Relaxed structures: Au3CuIn2

In Au3CuIn2, one In atom in 8 (next to 6 Au and 4 Cu) was replaced by Al, Ga or Pb. All runs used one cell of 24 atoms, in which the atoms and the lattice relaxed.

Au3CuIn2 (P4mm), relaxed in r2SCAN:
{"group": "P4mm", "cell": {"a": 3.612, "c": 8.439}, "sites": [["Au", "1a", 0, 0, 0.1616], ["Au", "1a", 0, 0, 0.8182], ["Au", "1b", 0.5, 0.5, 0.3491], ["Cu", "1b", 0.5, 0.5, 0.674], ["In", "1a", 0, 0, 0.5007], ["In", "1b", 0.5, 0.5, 0.9965]]}

Au3CuIn2 (P4mm), relaxed in PBEsol:
{"group": "P4mm", "cell": {"a": 3.534, "c": 8.515}, "sites": [["Au", "1a", 0, 0, 0.3455], ["Au", "1b", 0.5, 0.5, 0.1638], ["Au", "1b", 0.5, 0.5, 0.8189], ["Cu", "1a", 0, 0, 0.6727], ["In", "1a", 0, 0, 0.9955], ["In", "1b", 0.5, 0.5, 0.5035]]}

Au3CuIn2 (P4mm), relaxed in HSE06:
{"group": "P4mm", "cell": {"a": 3.567, "c": 8.628}, "sites": [["Au", "1a", 0, 0, 0.3451], ["Au", "1b", 0.5, 0.5, 0.1636], ["Au", "1b", 0.5, 0.5, 0.8196], ["Cu", "1a", 0, 0, 0.672], ["In", "1a", 0, 0, 0.9962], ["In", "1b", 0.5, 0.5, 0.5035]]}

Al substituting for In (next to 6 Au and 4 Cu) in Au3CuIn2 (P4mm), 1 in 8, relaxed in r2SCAN:
{"group": "I4mm", "cell": {"a": 7.147, "c": 16.926}, "sites": [["Al", "2a", 0, 0, 0.5018], ["Au", "2a", 0, 0, 0.1689], ["Au", "2a", 0, 0, 0.3525], ["Au", "2a", 0, 0, 0.6714], ["Au", "2a", 0, 0, 0.8439], ["Au", "4b", 0, 0.5, 0.1678], ["Au", "4b", 0, 0.5, 0.3397], ["Au", "8c", 0.2364, 0.2364, 0.5719], ["Cu", "8c", 0.2481, 0.2481, 0.4133], ["In", "2a", 0, 0, 0.0031], ["In", "4b", 0, 0.5, 0.4977], ["In", "8c", 0.2479, 0.2479, 0.2518]]}

Al substituting for In (next to 6 Au and 4 Cu) in Au3CuIn2 (P4mm), 1 in 8, relaxed in PBEsol:
{"group": "I4mm", "cell": {"a": 7.015, "c": 17.02}, "sites": [["Al", "2a", 0, 0, 0.5001], ["Au", "2a", 0, 0, 0.1657], ["Au", "2a", 0, 0, 0.3506], ["Au", "2a", 0, 0, 0.6712], ["Au", "2a", 0, 0, 0.8425], ["Au", "4b", 0, 0.5, 0.1671], ["Au", "4b", 0, 0.5, 0.3395], ["Au", "8c", 0.2375, 0.2375, 0.5738], ["Cu", "8c", 0.2478, 0.2478, 0.4145], ["In", "2a", 0, 0, 0.0007], ["In", "4b", 0, 0.5, 0.4968], ["In", "8c", 0.2471, 0.2471, 0.2523]]}

Al substituting for In (next to 6 Au and 4 Cu) in Au3CuIn2 (P4mm), 1 in 8, relaxed in HSE06:
{"group": "I4mm", "cell": {"a": 7.011, "c": 17.496}, "sites": [["Al", "2a", 0, 0, 0.4977], ["Au", "2a", 0, 0, 0.1633], ["Au", "2a", 0, 0, 0.3502], ["Au", "2a", 0, 0, 0.6739], ["Au", "2a", 0, 0, 0.8433], ["Au", "4b", 0, 0.5, 0.1673], ["Au", "4b", 0, 0.5, 0.3399], ["Au", "8c", 0.2343, 0.2343, 0.5735], ["Cu", "8c", 0.2483, 0.2483, 0.4153], ["In", "2a", 0, 0, 0.0006], ["In", "4b", 0, 0.5, 0.4961], ["In", "8c", 0.2461, 0.2461, 0.2522]]}

Ga substituting for In (next to 6 Au and 4 Cu) in Au3CuIn2 (P4mm), 1 in 8, relaxed in r2SCAN:
24
Lattice="5.0849 5.0855 0 -5.0849 5.0855 0 0 -5.0855 8.4061" pbc="T T T"
In 0.013 0 0.027
In 2.542 2.53 0.027
In -2.542 2.555 0.027
In -0.013 5.085 0.027
Au 0 2.543 1.513
Au 2.542 5.085 1.55
Au 0 7.628 1.513
Au -2.542 5.085 1.686
Cu 0 0 2.739
Cu -2.542 2.543 2.739
Cu 2.542 2.542 2.739
Cu 0 5.085 2.739
In -2.542 0 4.246
Ga 2.542 0 4.227
In 0 2.543 4.181
In 0 7.628 4.181
Au 0.092 0 5.43
Au 2.542 2.452 5.431
Au -2.542 2.633 5.431
Au -0.092 5.085 5.43
Au 0 -2.543 7.031
Au 0 2.543 7.031
Au -2.542 0 7.068
Au 2.542 0 7.051

Ga substituting for In (next to 6 Au and 4 Cu) in Au3CuIn2 (P4mm), 1 in 8, relaxed in PBEsol:
24
Lattice="4.9767 4.9788 0 -4.9767 4.9788 0 0 -4.9788 8.479" pbc="T T T"
In 0.019 0 0.038
In -2.488 2.509 0.038
In 2.488 2.47 0.038
In -0.019 4.979 0.038
Au 0 2.489 1.524
Au 0 7.468 1.524
Au 2.488 4.979 1.564
Au -2.488 4.979 1.654
Cu 0.013 0 2.783
Cu -2.488 2.502 2.783
Cu 2.488 2.476 2.783
Cu -0.013 4.979 2.783
In 0 2.489 4.197
Ga -2.488 4.979 4.212
In 0 7.468 4.197
In -2.488 0 4.254
Au 0.099 0 5.507
Au 2.488 2.39 5.507
Au -2.488 2.588 5.507
Au -0.099 4.979 5.507
Au 0 -2.489 7.077
Au -2.488 0 7.067
Au 2.488 0 7.129
Au 0 2.489 7.077

Pb substituting for In (next to 6 Au and 4 Cu) in Au3CuIn2 (P4mm), 1 in 8, relaxed in r2SCAN:
24
Lattice="5.1421 5.1815 0 -5.1421 5.1815 0 0 -5.1815 8.412" pbc="T T T"
In -0.003 0 0.025
In -2.571 2.587 0.028
In 2.571 2.594 0.028
In 0.003 5.182 0.025
Au -2.571 5.182 1.417
Au 0 2.591 1.545
Au 2.571 5.182 1.508
Au 0 7.772 1.545
Cu -0.088 0 2.731
Cu -2.571 2.492 2.734
Cu 2.571 2.689 2.734
Cu 0.088 5.182 2.731
In 0 -2.591 4.227
In 0 2.591 4.227
Pb -2.571 5.182 4.166
In 2.571 5.182 4.192
Au -0.052 0 5.5
Au -2.571 2.536 5.5
Au 2.571 2.645 5.5
Au 0.052 5.182 5.5
Au -2.571 0 7.029
Au 0 -2.591 7.07
Au 2.571 0 7.086
Au 0 2.591 7.07
